Relaxed structures: Nb3Co3Ge2Si

Biaxial strain was applied to Nb3Co3Ge2Si in the (10-10) plane. Positive strain is tensile. Indices refer to the conventional cell of the ordered crystal (P-62m). The atoms and the rest of the lattice relaxed, so that the only stress is the imposed one.

Nb3Co3Ge2Si (P-62m), -1% biaxial strain in the (10-10) plane, spin-polarized, relaxed in PBEsol (VASP):
{"group": "Amm2", "cell": {"a": 3.63, "b": 10.838, "c": 6.136}, "sites": [["Co", "2a", 0, 0, 0.7607], ["Co", "4d", 0, 0.1191, 0.1183], ["Ge", "4d", 0, 0.1664, 0.4998], ["Nb", "2b", 0.5, 0, 0.4156], ["Nb", "4e", 0.5, 0.2069, 0.7945], ["Si", "2b", 0.5, 0, 0.9984]]}

Nb3Co3Ge2Si (P-62m), -2% biaxial strain in the (10-10) plane, spin-polarized, relaxed in PBEsol (VASP):
{"group": "Amm2", "cell": {"a": 3.593, "b": 10.945, "c": 6.074}, "sites": [["Co", "2a", 0, 0, 0.7591], ["Co", "4d", 0, 0.1197, 0.1176], ["Ge", "4d", 0, 0.1659, 0.4998], ["Nb", "2b", 0.5, 0, 0.416], ["Nb", "4e", 0.5, 0.2065, 0.7967], ["Si", "2b", 0.5, 0, 0.9968]]}

Nb3Co3Ge2Si (P-62m), -3% biaxial strain in the (10-10) plane, spin-polarized, relaxed in PBEsol (VASP):
{"group": "Amm2", "cell": {"a": 3.557, "b": 11.068, "c": 6.012}, "sites": [["Co", "2a", 0, 0, 0.7576], ["Co", "4d", 0, 0.1207, 0.1167], ["Ge", "4d", 0, 0.1654, 0.4994], ["Nb", "2b", 0.5, 0, 0.4166], ["Nb", "4e", 0.5, 0.2057, 0.799], ["Si", "2b", 0.5, 0, 0.9956]]}

Nb3Co3Ge2Si (P-62m), -3% biaxial strain in the (10-10) plane, other dimensions held, spin-polarized, relaxed in PBEsol (VASP):
{"group": "Amm2", "cell": {"a": 3.557, "b": 10.735, "c": 6.012}, "sites": [["Co", "2a", 0, 0, 0.7594], ["Co", "4d", 0, 0.1196, 0.1181], ["Ge", "4d", 0, 0.1661, 0.5001], ["Nb", "2b", 0.5, 0, 0.4157], ["Nb", "4e", 0.5, 0.207, 0.7957], ["Si", "2b", 0.5, 0, 0.9971]]}
